Relaxed structures: Y2NiAs2

Films of Y2NiAs2 with (11-20) faces were cut to different thicknesses. Each has the bulk's composition, and bare surfaces. Indices refer to the conventional cell of the ordered crystal (P63/mmc). The in-plane lattice was held at the bulk's, and all atoms relaxed.

Y2NiAs2 (P63/mmc), relaxed in r2SCAN+rVV10:
{"group": "P6_3/mmc", "cell": {"a": 4.068, "c": 14.253}, "sites": [["As", "2a", 0, 0, 0], ["As", "2c", "1/3", "2/3", 0.25], ["Ni", "2b", 0, 0, 0.25], ["Y", "4f", "1/3", "2/3", 0.6173]]}

The (11-20) surface of Y2NiAs2 (P63/mmc), 4.0 Å film, relaxed in r2SCAN:
20
Lattice="14.3184 0 0 0 7.0655 0 0 0 15.022" pbc="T T F"
As 10.739 0.842 6.338
As 3.58 6.224 6.338
As 0 3.533 6.432
As 7.159 3.533 6.432
Ni 10.739 3.228 6.59
Ni 3.58 3.837 6.59
Y 1.74 1.374 6.867
Y 5.419 1.374 6.867
Y 8.899 5.691 6.867
Y 12.578 5.691 6.867
Y 8.899 2.159 8.155
Y 12.578 2.159 8.155
Y 1.74 4.907 8.155
Y 5.419 4.907 8.155
Ni 3.58 0.305 8.432
Ni 10.739 6.761 8.432
As 0 0 8.59
As 7.159 0 8.59
As 3.58 2.691 8.684
As 10.739 4.374 8.684

The (11-20) surface of Y2NiAs2 (P63/mmc), 4.0 Å film, relaxed in PBEsol:
20
Lattice="14.1196 0 0 0 7.0066 0 0 0 15.022" pbc="T T F"
As 10.59 0.877 6.337
As 3.53 6.13 6.337
As 0 3.503 6.43
As 7.06 3.503 6.43
Ni 10.59 3.248 6.592
Ni 3.53 3.759 6.592
Y 1.716 1.341 6.855
Y 5.343 1.341 6.855
Y 8.776 5.665 6.855
Y 12.403 5.665 6.855
Y 8.776 2.162 8.167
Y 12.403 2.162 8.167
Y 1.716 4.844 8.167
Y 5.343 4.844 8.167
Ni 3.53 0.256 8.43
Ni 10.59 6.751 8.43
As 0 0 8.592
As 7.06 0 8.592
As 3.53 2.627 8.685
As 10.59 4.38 8.685

The (11-20) surface of Y2NiAs2 (P63/mmc), 6.1 Å film, relaxed in r2SCAN:
30
Lattice="14.3184 0 0 0 7.0655 0 0 0 17.0441" pbc="T T F"
As 10.739 0.897 6.372
As 0 3.533 6.39
As 7.159 3.533 6.39
As 3.58 6.169 6.372
Y 1.722 1.34 6.635
Y 5.437 1.34 6.635
Y 8.881 5.725 6.635
Y 12.596 5.725 6.635
Ni 10.739 3.246 6.708
Ni 3.58 3.819 6.708
As 0 0 8.522
As 7.159 0 8.522
Ni 3.58 0.095 8.522
Y 8.81 2.306 8.522
Y 12.667 2.306 8.522
As 3.58 2.425 8.522
As 10.739 4.64 8.522
Y 1.651 4.76 8.522
Y 5.508 4.76 8.522
Ni 10.739 6.971 8.522
Ni 10.739 3.246 10.336
Ni 3.58 3.819 10.336
Y 1.722 1.34 10.409
Y 5.437 1.34 10.409
Y 8.881 5.725 10.409
Y 12.596 5.725 10.409
As 10.739 0.897 10.672
As 0 3.533 10.654
As 7.159 3.533 10.654
As 3.58 6.169 10.672

The (11-20) surface of Y2NiAs2 (P63/mmc), 6.1 Å film, relaxed in PBEsol:
30
Lattice="14.1196 0 0 0 7.0066 0 0 0 17.0441" pbc="T T F"
As 10.59 0.926 6.383
As 0 3.503 6.391
As 7.06 3.503 6.391
As 3.53 6.08 6.383
Y 1.693 1.306 6.644
Y 5.367 1.306 6.644
Y 8.753 5.7 6.644
Y 12.427 5.7 6.644
Ni 10.59 3.261 6.699
Ni 3.53 3.746 6.699
As 0 0 8.522
Ni 3.53 0.044 8.522
As 7.06 0 8.522
Y 8.687 2.313 8.522
Y 12.492 2.313 8.522
As 3.53 2.369 8.522
As 10.59 4.637 8.522
Y 1.627 4.694 8.522
Y 5.432 4.694 8.522
Ni 10.59 6.962 8.522
Ni 10.59 3.261 10.345
Ni 3.53 3.746 10.345
Y 1.693 1.306 10.4
Y 5.367 1.306 10.4
Y 8.753 5.7 10.4
Y 12.427 5.7 10.4
As 10.59 0.926 10.661
As 0 3.503 10.653
As 7.06 3.503 10.653
As 3.53 6.08 10.661

The (11-20) surface of Y2NiAs2 (P63/mmc), 8.1 Å film, relaxed in r2SCAN:
40
Lattice="14.3184 0 0 0 7.0655 0 0 0 19.0661" pbc="T T F"
As 10.739 0.938 6.413
As 0 3.533 6.371
As 7.159 3.533 6.371
As 3.58 6.127 6.413
Y 1.736 1.32 6.688
Y 5.424 1.32 6.688
Ni 10.739 3.316 6.653
Ni 3.58 3.75 6.653
Y 8.895 5.745 6.688
Y 12.583 5.745 6.688
Y 8.839 2.3 8.383
Y 12.638 2.3 8.383
Y 1.68 4.765 8.383
Y 5.479 4.765 8.383
As 0 0 8.493
As 7.159 0 8.493
Ni 3.58 0.106 8.563
As 3.58 2.421 8.571
As 10.739 4.644 8.571
Ni 10.739 6.96 8.563
As 10.739 1.111 10.495
Ni 10.739 3.427 10.503
Ni 3.58 3.638 10.503
As 3.58 5.954 10.495
As 0 3.533 10.573
As 7.159 3.533 10.573
Y 1.68 1.233 10.684
Y 5.479 1.233 10.684
Y 8.839 5.833 10.684
Y 12.638 5.833 10.684
Ni 3.58 0.217 12.413
Y 8.895 2.212 12.378
Y 12.583 2.212 12.378
Y 1.736 4.853 12.378
Y 5.424 4.853 12.378
Ni 10.739 6.849 12.413
As 0 0 12.695
As 7.159 0 12.695
As 3.58 2.594 12.653
As 10.739 4.471 12.653

The (11-20) surface of Y2NiAs2 (P63/mmc), 8.1 Å film, relaxed in PBEsol:
40
Lattice="14.1196 0 0 0 7.0066 0 0 0 19.0661" pbc="T T F"
As 10.59 0.957 6.424
As 0 3.503 6.385
As 7.06 3.503 6.385
As 3.53 6.05 6.424
Y 1.707 1.293 6.704
Y 5.353 1.293 6.704
Ni 10.59 3.311 6.664
Ni 3.53 3.695 6.664
Y 8.767 5.714 6.704
Y 12.413 5.714 6.704
Y 8.714 2.296 8.404
Y 12.465 2.296 8.404
Y 1.654 4.71 8.404
Y 5.406 4.71 8.404
As 0 0 8.514
As 7.06 0 8.514
Ni 3.53 0.077 8.558
As 3.53 2.382 8.578
As 10.59 4.624 8.578
Ni 10.59 6.93 8.558
As 10.59 1.121 10.488
Ni 10.59 3.426 10.508
Ni 3.53 3.58 10.508
As 3.53 5.886 10.488
As 0 3.503 10.552
As 7.06 3.503 10.552
Y 1.654 1.207 10.662
Y 5.406 1.207 10.662
Y 8.714 5.8 10.662
Y 12.465 5.8 10.662
Ni 3.53 0.192 12.402
Y 8.767 2.211 12.362
Y 12.413 2.211 12.362
Y 1.707 4.796 12.362
Y 5.353 4.796 12.362
Ni 10.59 6.815 12.402
As 3.53 2.546 12.642
As 10.59 4.46 12.642
As 0 0 12.681
As 7.06 0 12.681

The (11-20) surface of Y2NiAs2 (P63/mmc), 8.1 Å film, relaxed in r2SCAN+rVV10:
40
Lattice="14.2532 0 0 0 7.0458 0 0 0 19.0661" pbc="T T F"
As 10.69 0.948 6.417
As 0 3.523 6.37
As 7.127 3.523 6.37
As 3.563 6.097 6.417
Y 1.726 1.309 6.686
Y 5.4 1.309 6.686
Ni 10.69 3.322 6.655
Ni 3.563 3.724 6.655
Y 8.853 5.737 6.686
Y 12.527 5.737 6.686
Y 8.799 2.301 8.389
Y 12.581 2.301 8.389
Y 1.672 4.745 8.389
Y 5.455 4.745 8.389
As 0 0 8.501
As 7.127 0 8.501
Ni 3.563 0.093 8.564
As 3.563 2.404 8.573
As 10.69 4.642 8.573
Ni 10.69 6.953 8.564
As 10.69 1.119 10.493
Ni 10.69 3.43 10.502
Ni 3.563 3.616 10.502
As 3.563 5.927 10.493
As 0 3.523 10.566
As 7.127 3.523 10.566
Y 1.672 1.222 10.677
Y 5.455 1.222 10.677
Y 8.799 5.824 10.677
Y 12.581 5.824 10.677
Ni 3.563 0.201 12.411
Y 8.853 2.214 12.38
Y 12.527 2.214 12.38
Y 1.726 4.832 12.38
Y 5.4 4.832 12.38
Ni 10.69 6.845 12.411
As 3.563 2.574 12.649
As 10.69 4.471 12.649
As 0 0 12.696
As 7.127 0 12.696
